Relaxed structures: HfTi7N4

One point defect at a time was put into HfTi7N4: N vacancy (site 2 of 3); N vacancy (site 3 of 3). The perfect cell has 36 atoms. Its lattice was held, and the atoms relaxed.

A neutral N vacancy (site 2 of 3) in HfTi7N4 (Imm2), 36-atom cell, relaxed in r2SCAN:
{"group": "Imm2", "cell": {"a": 6.989, "b": 18.324, "c": 7.128}, "sites": [["Hf", "2b", 0, 0.5, 0.7043], ["Hf", "4d", 0, 0.1657, 0.7079], ["N", "2b", 0, 0.5, 0.0099], ["N", "4d", 0, 0.081, 0.4939], ["N", "4d", 0, 0.1687, 0.01], ["N", "4d", 0, 0.2508, 0.4933], ["N", "4d", 0, 0.3337, 0.9994], ["N", "4d", 0, 0.4146, 0.4937], ["Ti", "2a", 0, 0, 0.2933], ["Ti", "2a", 0, 0, 0.7052], ["Ti", "2b", 0, 0.5, 0.2986], ["Ti", "4d", 0, 0.1655, 0.2951], ["Ti", "4d", 0, 0.3328, 0.7023], ["Ti", "4d", 0, 0.333, 0.2967], ["Ti", "8e", 0.2015, 0.4163, 0.0004], ["Ti", "8e", 0.2028, 0.2509, 0.0002], ["Ti", "8e", 0.2055, 0.0861, 0.001]]}

A neutral N vacancy (site 2 of 3) in HfTi7N4 (Imm2), 36-atom cell, relaxed in PBEsol:
{"group": "Imm2", "cell": {"a": 6.941, "b": 18.201, "c": 7.085}, "sites": [["Hf", "2a", 0, 0, 0.7048], ["Hf", "4d", 0, 0.3342, 0.7079], ["N", "2a", 0, 0, 0.0103], ["N", "4d", 0, 0.0855, 0.4936], ["N", "4d", 0, 0.1663, 0.9986], ["N", "4d", 0, 0.249, 0.4934], ["N", "4d", 0, 0.3318, 0.0104], ["N", "4d", 0, 0.419, 0.4935], ["Ti", "2a", 0, 0, 0.2988], ["Ti", "2b", 0, 0.5, 0.2934], ["Ti", "2b", 0, 0.5, 0.704], ["Ti", "4d", 0, 0.167, 0.2958], ["Ti", "4d", 0, 0.1671, 0.7017], ["Ti", "4d", 0, 0.3343, 0.2957], ["Ti", "8e", 0.2017, 0.0837, 0.0008], ["Ti", "8e", 0.2025, 0.2492, 0.0006], ["Ti", "8e", 0.2057, 0.4144, 0.001]]}

A neutral N vacancy (site 3 of 3) in HfTi7N4 (Imm2), 36-atom cell, relaxed in r2SCAN:
{"group": "Imm2", "cell": {"a": 6.989, "b": 18.324, "c": 7.128}, "sites": [["Hf", "2a", 0, 0, 0.7146], ["Hf", "4d", 0, 0.3328, 0.7059], ["N", "2b", 0, 0.5, 0.9988], ["N", "4d", 0, 0.0841, 0.4943], ["N", "4d", 0, 0.1692, 0.9995], ["N", "4d", 0, 0.2468, 0.4936], ["N", "4d", 0, 0.3342, 0.0103], ["N", "4d", 0, 0.4183, 0.4937], ["Ti", "2a", 0, 0, 0.2907], ["Ti", "2b", 0, 0.5, 0.2983], ["Ti", "2b", 0, 0.5, 0.699], ["Ti", "4d", 0, 0.1655, 0.2939], ["Ti", "4d", 0, 0.1658, 0.7053], ["Ti", "4d", 0, 0.3328, 0.2978], ["Ti", "8e", 0.2017, 0.4182, 0.0002], ["Ti", "8e", 0.2028, 0.2496, 0.0003], ["Ti", "8e", 0.205, 0.0883, 0.9993]]}

A neutral N vacancy (site 3 of 3) in HfTi7N4 (Imm2), 36-atom cell, relaxed in PBEsol:
{"group": "Imm2", "cell": {"a": 6.941, "b": 18.201, "c": 7.085}, "sites": [["Hf", "2a", 0, 0, 0.7145], ["Hf", "4d", 0, 0.3329, 0.7062], ["N", "2b", 0, 0.5, 0.9979], ["N", "4d", 0, 0.0841, 0.4942], ["N", "4d", 0, 0.1686, 0.9988], ["N", "4d", 0, 0.247, 0.4936], ["N", "4d", 0, 0.3341, 0.0106], ["N", "4d", 0, 0.4182, 0.4934], ["Ti", "2a", 0, 0, 0.2914], ["Ti", "2b", 0, 0.5, 0.2971], ["Ti", "2b", 0, 0.5, 0.6988], ["Ti", "4d", 0, 0.1656, 0.2936], ["Ti", "4d", 0, 0.1658, 0.7045], ["Ti", "4d", 0, 0.3328, 0.298], ["Ti", "8e", 0.202, 0.4179, 0.0005], ["Ti", "8e", 0.2025, 0.2498, 0.0007], ["Ti", "8e", 0.2054, 0.0875, 0.9998]]}
